Tetragonal LiYAg2 from first principles

This crystal was modelled from GdAg (Pm-3m) by replacing 50% of the Gd by Li in an ordered pattern, then replacing Gd by Y.

PBEsol: plane-wave DFT (VASP), gave the structure

Computing times, on virtual CPUs of a shared Intel Xeon server
Method | k-points | One run
PBEsol (VASP) | 8×8×11 | 37 s on 2 CPUs
r2SCAN (VASP) | 8×8×11 | 2.8 min on 1 CPU
One run is the wall time to compute the 4-atom cell from scratch, at fixed geometry with those k-points, plus any analysis of its bands, orbitals and charges, which differs between methods.

A machine-learned potential finds that this structure, once disturbed, distorts and gains at least 28 meV per atom. The Fermi velocity is from interpolated bands, which at times puts it 10 to 20% too low. The density of states is a broadened average over interpolated bands, and can be 20% or more from the value at the Fermi level itself.

The crystal is tetragonal (P4/mmm). Its primitive cell in extended XYZ format, in Å:
4
Lattice="-3.4441 0 -3.4441 3.4441 0 -3.4441 0 -3.4158 0" pbc="T T T"
Ag -1.722 -1.708 -1.722
Ag 1.722 -1.708 -1.722
Li 0 0 0
Y 0 0 -3.444

Property | PBEsol
Formation energy (eV/atom) | −0.157
Volume per atom (Å³) | 20.26
Density of states at E_F (states/eV per atom) | 0.65
Mean Fermi velocity (10⁵ m/s) | 5.5

It has no band gap in PBEsol, and the states at the Fermi level are mainly Y d and Ag p. The machine-learned potential SevenNet-0 has no result, as it relaxes the crystal to another structure.